Relaxed structures: MoC

The crystal structure of MoC was changed from WC type to wurtzite, zinc blende or rocksalt. The composition was held, and the atoms and the lattice relaxed within each structure's symmetry.

MoC (P-6m2), relaxed in r2SCAN (VASP):
{"group": "P-6m2", "cell": {"a": 2.914, "c": 2.821}, "sites": [["C", "1b", 0, 0, 0.5], ["Mo", "1e", "2/3", "1/3", 0]]}

MoC (P-6m2), relaxed in vdW-DF-cx (VASP):
{"group": "P-6m2", "cell": {"a": 2.899, "c": 2.818}, "sites": [["C", "1b", 0, 0, 0.5], ["Mo", "1e", "2/3", "1/3", 0]]}

MoC (P-6m2), relaxed in OFR2 (VASP):
{"group": "P-6m2", "cell": {"a": 2.907, "c": 2.82}, "sites": [["C", "1b", 0, 0, 0.5], ["Mo", "1e", "2/3", "1/3", 0]]}

MoC (P-6m2), relaxed in MS2 (GPAW):
{"group": "P-6m2", "cell": {"a": 2.899, "c": 2.815}, "sites": [["C", "1b", 0, 0, 0.5], ["Mo", "1e", "2/3", "1/3", 0]]}

MoC (P-6m2), relaxed in HSE06 (VASP):
{"group": "P-6m2", "cell": {"a": 2.89, "c": 2.805}, "sites": [["C", "1b", 0, 0, 0.5], ["Mo", "1e", "2/3", "1/3", 0]]}

MoC (P-6m2), relaxed in LDA (SIESTA):
{"group": "P-6m2", "cell": {"a": 2.883, "c": 2.797}, "sites": [["C", "1b", 0, 0, 0.5], ["Mo", "1e", "2/3", "1/3", 0]]}

MoC (P63/mmc), relaxed in r2SCAN (VASP):
{"group": "P6_3/mmc", "cell": {"a": 3.577, "c": 4.326}, "sites": [["C", "2c", "1/3", "2/3", 0.25], ["Mo", "2d", "1/3", "2/3", 0.75]]}

MoC (P63/mmc), relaxed in OFR2 (VASP):
{"group": "P6_3/mmc", "cell": {"a": 3.575, "c": 4.312}, "sites": [["C", "2c", "1/3", "2/3", 0.25], ["Mo", "2d", "1/3", "2/3", 0.75]]}

MoC (P63/mmc), relaxed in MS2 (GPAW):
{"group": "P6_3/mmc", "cell": {"a": 3.569, "c": 4.303}, "sites": [["C", "2c", "1/3", "2/3", 0.25], ["Mo", "2d", "1/3", "2/3", 0.75]]}

MoC (P63/mmc), relaxed in HSE06 (VASP):
{"group": "P6_3/mmc", "cell": {"a": 3.555, "c": 4.283}, "sites": [["C", "2c", "1/3", "2/3", 0.25], ["Mo", "2d", "1/3", "2/3", 0.75]]}

MoC (F-43m), relaxed in r2SCAN (VASP):
{"group": "F-43m", "cell": {"a": 4.676}, "sites": [["C", "4d", 0.25, 0.25, 0.75], ["Mo", "4a", 0, 0, 0]]}

MoC (F-43m), relaxed in OFR2 (VASP):
{"group": "F-43m", "cell": {"a": 4.668}, "sites": [["C", "4d", 0.25, 0.25, 0.75], ["Mo", "4a", 0, 0, 0]]}

MoC (F-43m), relaxed in MS2 (GPAW):
{"group": "F-43m", "cell": {"a": 4.661}, "sites": [["C", "4d", 0.25, 0.25, 0.75], ["Mo", "4a", 0, 0, 0]]}

MoC (F-43m), relaxed in HSE06 (VASP):
{"group": "F-43m", "cell": {"a": 4.64}, "sites": [["C", "4d", 0.25, 0.25, 0.75], ["Mo", "4a", 0, 0, 0]]}

MoC (Fm-3m), unstable to distortion according to a learned potential, relaxed in r2SCAN (VASP):
{"group": "Fm-3m", "cell": {"a": 4.364}, "sites": [["C", "4b", 0, 0, 0.5], ["Mo", "4a", 0, 0, 0]]}

MoC (Fm-3m), unstable to distortion according to a learned potential, relaxed in vdW-DF-cx (VASP):
{"group": "Fm-3m", "cell": {"a": 4.346}, "sites": [["C", "4b", 0, 0, 0.5], ["Mo", "4a", 0, 0, 0]]}

MoC (Fm-3m), unstable to distortion according to a learned potential, relaxed in OFR2 (VASP):
{"group": "Fm-3m", "cell": {"a": 4.357}, "sites": [["C", "4b", 0, 0, 0.5], ["Mo", "4a", 0, 0, 0]]}

MoC (Fm-3m), unstable to distortion according to a learned potential, relaxed in MS2 (GPAW):
{"group": "Fm-3m", "cell": {"a": 4.345}, "sites": [["C", "4b", 0, 0, 0.5], ["Mo", "4a", 0, 0, 0]]}

MoC (Fm-3m), unstable to distortion according to a learned potential, relaxed in HSE06 (VASP):
{"group": "Fm-3m", "cell": {"a": 4.327}, "sites": [["C", "4b", 0, 0, 0.5], ["Mo", "4a", 0, 0, 0]]}
